Hexagonal IrCu from first principles

IrCu was derived from CoCu (P63/mmc; itself made from Co by substitution) by replacing Co by Ir.

How was it computed?
Structure relaxed by PBEsol in the program Quantum ESPRESSO. Relaxed separately: the machine-learned potential SevenNet-l3i5.

Computing times, on virtual CPUs of a shared server
Method | k-points | One run
PBEsol (Quantum ESPRESSO) | 17×17×4 | 96 s on 2 CPUs
r2SCAN (VASP) | 17×17×4 | not given
SevenNet-l3i5 | n/a | under 1 s on 1 CPU
One run is the wall time to compute the 4-atom cell from scratch, at fixed geometry with those k-points, plus any analysis of its bands, orbitals and charges, which differs between methods.

The density of states is a broadened average over interpolated bands, and can be 20% or more from the value at the Fermi level itself. The Fermi velocity is from interpolated bands, which at times puts it 10 to 20% too low.

What does the calculation predict?
Formation energy (eV/atom): PBEsol gives 0.135, SevenNet-l3i5 gives 0.126
Volume per atom (Å³): PBEsol gives 12.98, SevenNet-l3i5 gives 13.64
Bulk modulus (GPa): SevenNet-l3i5 gives 237
Density of states at E_F (states/eV per atom): PBEsol gives 1.23
Highest phonon at Γ (cm⁻¹): SevenNet-l3i5 gives 241
Mean Fermi velocity (10⁵ m/s): PBEsol gives 3.0

It has no band gap in PBEsol, and the states at the Fermi level are mainly Ir d and Cu d.

What is known of its stability?
At 0 K, PBEsol in the program VASP finds no imaginary vibration at the zone centre. In PBEsol it is unstable against its elements.

Where are the atoms?
data_IrCu
_symmetry_space_group_name_H-M 'P63/mmc'
_symmetry_Int_Tables_number 194
_cell_length_a 2.66
_cell_length_b 2.66
_cell_length_c 8.474
_cell_angle_alpha 90
_cell_angle_beta 90
_cell_angle_gamma 120
loop_
_atom_site_label
_atom_site_fract_x
_atom_site_fract_y
_atom_site_fract_z
Ir1 0.3333 0.6667 0.25
Cu1 0 0 0